Relaxed structures: Ag3AsS4

In Ag3AsS4, every Ag atom was replaced by Na or Au. Each began in the structure of Ag3AsS4, and the atoms and the lattice relaxed within its symmetry.

Ag3AsS4 (Pmn21), relaxed in r2SCAN (VASP):
{"group": "Pmn2_1", "cell": {"a": 7.809, "b": 6.982, "c": 6.606}, "sites": [["Ag", "2a", 0, 0.8503, 0.0045], ["Ag", "4b", 0.2314, 0.6921, 0.548], ["As", "2a", 0, 0.1864, 0.5277], ["S", "2a", 0, 0.1874, 0.8586], ["S", "2a", 0, 0.8983, 0.3955], ["S", "4b", 0.2293, 0.342, 0.4234]]}

Na3AsS4 (Pmn21), relaxed in PBEsol (VASP):
{"group": "Pmn2_1", "cell": {"a": 8.565, "b": 7.399, "c": 6.786}, "sites": [["As", "2a", 0, 0.1882, 0.5311], ["Na", "2a", 0, 0.8529, 0.0122], ["Na", "4b", 0.2392, 0.6884, 0.5276], ["S", "2a", 0, 0.1904, 0.851], ["S", "2a", 0, 0.9123, 0.4199], ["S", "4b", 0.2096, 0.3275, 0.4298]]}

Au3AsS4 (Pmn21), relaxed in PBEsol (VASP):
{"group": "Pmn2_1", "cell": {"a": 7.473, "b": 8.359, "c": 6.109}, "sites": [["As", "2a", 0, 0.1722, 0.5481], ["Au", "2a", 0, 0.7, 0.9683], ["Au", "4b", 0.2018, 0.7279, 0.5747], ["S", "2a", 0, 0.2444, 0.91], ["S", "2a", 0, 0.8266, 0.3173], ["S", "4b", 0.1954, 0.3637, 0.418]]}

Au3AsS4 (Pmn21), relaxed in HSE06 (VASP) (doubtful: it relaxed to a cell whose proportions differ from the given one's by over 8%):
{"group": "Pmn2_1", "cell": {"a": 7.492, "b": 9.968, "c": 6.097}, "sites": [["As", "2a", 0, 0.1968, 0.54], ["Au", "2a", 0, 0.704, 0.9749], ["Au", "4b", 0.2032, 0.7296, 0.5756], ["S", "2a", 0, 0.2498, 0.9036], ["S", "2a", 0, 0.8154, 0.3254], ["S", "4b", 0.1966, 0.3533, 0.4171]]}

Na3AsS4 (Pmn21), held on the lattice of Ag3AsS4, relaxed in r2SCAN (VASP):
{"group": "Pmn2_1", "cell": {"a": 7.814, "b": 6.974, "c": 6.614}, "sites": [["As", "2a", 0, 0.2435, 0.4967], ["Na", "2a", 0, 0.6178, 0.15], ["Na", "4b", 0.2309, 0.8273, 0.5819], ["S", "2a", 0, 0.13, 0.7994], ["S", "2a", 0, 0.9889, 0.3006], ["S", "4b", 0.2182, 0.4142, 0.4092]]}

Na3AsS4 (Pmn21), held on the lattice of Ag3AsS4, relaxed in PBEsol (VASP):
{"group": "Pmn2_1", "cell": {"a": 7.743, "b": 6.869, "c": 6.541}, "sites": [["As", "2a", 0, 0.2496, 0.4989], ["Na", "2a", 0, 0.6215, 0.1452], ["Na", "4b", 0.2263, 0.8253, 0.5832], ["S", "2a", 0, 0.1313, 0.8059], ["S", "2a", 0, 0.9924, 0.2971], ["S", "4b", 0.2199, 0.4241, 0.4078]]}

Na3AsS4 (Pmn21), held on the lattice of Ag3AsS4, relaxed in HSE06 (VASP):
{"group": "Pmn2_1", "cell": {"a": 7.908, "b": 6.99, "c": 6.655}, "sites": [["As", "2a", 0, 0.2425, 0.4975], ["Na", "2a", 0, 0.6169, 0.1491], ["Na", "4b", 0.2322, 0.8258, 0.5797], ["S", "2a", 0, 0.1299, 0.7973], ["S", "2a", 0, 0.9908, 0.3028], ["S", "4b", 0.2155, 0.4119, 0.4115]]}
